Relaxed structures: CrB2

In CrB2, one Cr atom in 8 was replaced by Rh or Lu. All runs used one cell of 24 atoms, in which the atoms and the lattice relaxed.

CrB2 (P6/mmm), spin-polarized, relaxed in r2SCAN+rVV10:
{"group": "P6/mmm", "cell": {"a": 2.977, "c": 3.046}, "sites": [["B", "2d", "1/3", "2/3", 0.5], ["Cr", "1a", 0, 0, 0]]}

Rh substituting for Cr in CrB2 (P6/mmm), 1 in 8, spin-polarized, relaxed in r2SCAN:
{"group": "P6/mmm", "cell": {"a": 5.991, "c": 6.15}, "sites": [["B", "4h", "1/3", "2/3", 0.249], ["B", "12o", 0.1681, 0.3362, 0.2565], ["Cr", "1b", 0, 0, 0.5], ["Cr", "3f", 0, 0.5, 0], ["Cr", "3g", 0, 0.5, 0.5], ["Rh", "1a", 0, 0, 0]]}

Rh substituting for Cr in CrB2 (P6/mmm), 1 in 8, spin-polarized, relaxed in PBEsol (doubtful):
{"group": "P6/mmm", "cell": {"a": 5.921, "c": 6.067}, "sites": [["B", "4h", "1/3", "2/3", 0.2479], ["B", "12o", 0.168, 0.336, 0.2568], ["Cr", "1b", 0, 0, 0.5], ["Cr", "3f", 0, 0.5, 0], ["Cr", "3g", 0, 0.5, 0.5], ["Rh", "1a", 0, 0, 0]]}

Rh substituting for Cr in CrB2 (P6/mmm), 1 in 8, spin-polarized, relaxed in r2SCAN+rVV10:
{"group": "P6/mmm", "cell": {"a": 5.985, "c": 6.131}, "sites": [["B", "4h", "1/3", "2/3", 0.2491], ["B", "12o", 0.1681, 0.3362, 0.2565], ["Cr", "1b", 0, 0, 0.5], ["Cr", "3f", 0, 0.5, 0], ["Cr", "3g", 0, 0.5, 0.5], ["Rh", "1a", 0, 0, 0]]}

Rh substituting for Cr in CrB2 (P6/mmm), 1 in 8, spin-polarized, relaxed in HSE06:
{"group": "P6/mmm", "cell": {"a": 5.99, "c": 6.215}, "sites": [["B", "4h", "1/3", "2/3", 0.2471], ["B", "12o", 0.1675, 0.335, 0.2565], ["Cr", "1b", 0, 0, 0.5], ["Cr", "3f", 0, 0.5, 0], ["Cr", "3g", 0, 0.5, 0.5], ["Rh", "1a", 0, 0, 0]]}

Lu substituting for Cr in CrB2 (P6/mmm), 1 in 8, spin-polarized, relaxed in r2SCAN:
{"group": "P6/mmm", "cell": {"a": 6.007, "c": 6.303}, "sites": [["B", "4h", "1/3", "2/3", 0.2565], ["B", "12o", 0.1692, 0.3384, 0.261], ["Cr", "1b", 0, 0, 0.5], ["Cr", "3f", 0, 0.5, 0], ["Cr", "3g", 0, 0.5, 0.5], ["Lu", "1a", 0, 0, 0]]}

Lu substituting for Cr in CrB2 (P6/mmm), 1 in 8, spin-polarized, relaxed in PBEsol (doubtful):
{"group": "P6/mmm", "cell": {"a": 5.944, "c": 6.14}, "sites": [["B", "4h", "1/3", "2/3", 0.2543], ["B", "12o", 0.1692, 0.3385, 0.2599], ["Cr", "1b", 0, 0, 0.5], ["Cr", "3f", 0, 0.5, 0], ["Cr", "3g", 0, 0.5, 0.5], ["Lu", "1a", 0, 0, 0]]}

Lu substituting for Cr in CrB2 (P6/mmm), 1 in 8, spin-polarized, relaxed in r2SCAN+rVV10:
{"group": "P6/mmm", "cell": {"a": 6.001, "c": 6.282}, "sites": [["B", "4h", "1/3", "2/3", 0.2564], ["B", "12o", 0.1692, 0.3384, 0.261], ["Cr", "1b", 0, 0, 0.5], ["Cr", "3f", 0, 0.5, 0], ["Cr", "3g", 0, 0.5, 0.5], ["Lu", "1a", 0, 0, 0]]}

Lu substituting for Cr in CrB2 (P6/mmm), 1 in 8, spin-polarized, relaxed in HSE06:
{"group": "P6/mmm", "cell": {"a": 6.017, "c": 6.376}, "sites": [["B", "4h", "1/3", "2/3", 0.2572], ["B", "12o", 0.1691, 0.3382, 0.2617], ["Cr", "1b", 0, 0, 0.5], ["Cr", "3f", 0, 0.5, 0], ["Cr", "3g", 0, 0.5, 0.5], ["Lu", "1a", 0, 0, 0]]}
